In4GaP3Sb2 (R3m)

The starting structure is that of InP (F-43m), with 1/5 of the In replaced by Ga and 2/5 of the P replaced by Sb in one ordered arrangement.

How was it computed?
We optimised the atoms and lattice with plane-wave PBEsol in VASP, keeping the symmetry. For comparison we relaxed it with the machine-learned potential PET-MAD-S 1.6.

Computing times, on virtual CPUs of a shared server
Method | k-points | One run
PBEsol (VASP) | 7×7×7 | 3.2 min on 4 CPUs
LAK (VASP) | 7×7×7 | 18 min on 8 CPUs
PET-MAD-S 1.6 | n/a | under 1 s on 1 CPU
One run is the wall time to compute the 10-atom cell from scratch, at fixed geometry with those k-points, plus any analysis of its bands, orbitals and charges, which differs between methods.

The formation energy's elemental references include orthorhombic P.

Where are the atoms?
The crystal is trigonal (R3m). Its primitive cell in extended XYZ format, in Å:
10
Lattice="-2.1355 -3.6987 0 -4.2709 0 0 2.1355 1.2329 -17.6248" pbc="T T T"
P -4.271 -2.466 -14.835
P 0 0 -7.87
P -4.271 -2.466 -4.526
Ga -2.135 -1.233 -14.211
In -4.271 -2.466 -17.374
In 0 0 -10.403
In -4.271 -2.466 -7.081
In -2.135 -1.233 -3.737
Sb -2.135 -1.233 -11.567
Sb -2.135 -1.233 -0.926

Ga has 3 P at 2.54 and 1 Sb at 2.64 Å.

What is known of its stability?
At 0 K, PET-MAD-S 1.6 finds no imaginary vibration in a supercell of 40 atoms.

What does the calculation predict?
Property | PBEsol | PET-MAD-S 1.6
Formation energy (eV/atom) | −0.081 | −0.234
Volume per atom (Å³) | 27.84 | 28.12
Bulk modulus (GPa) | n/a | 54

It has no band gap in PBEsol.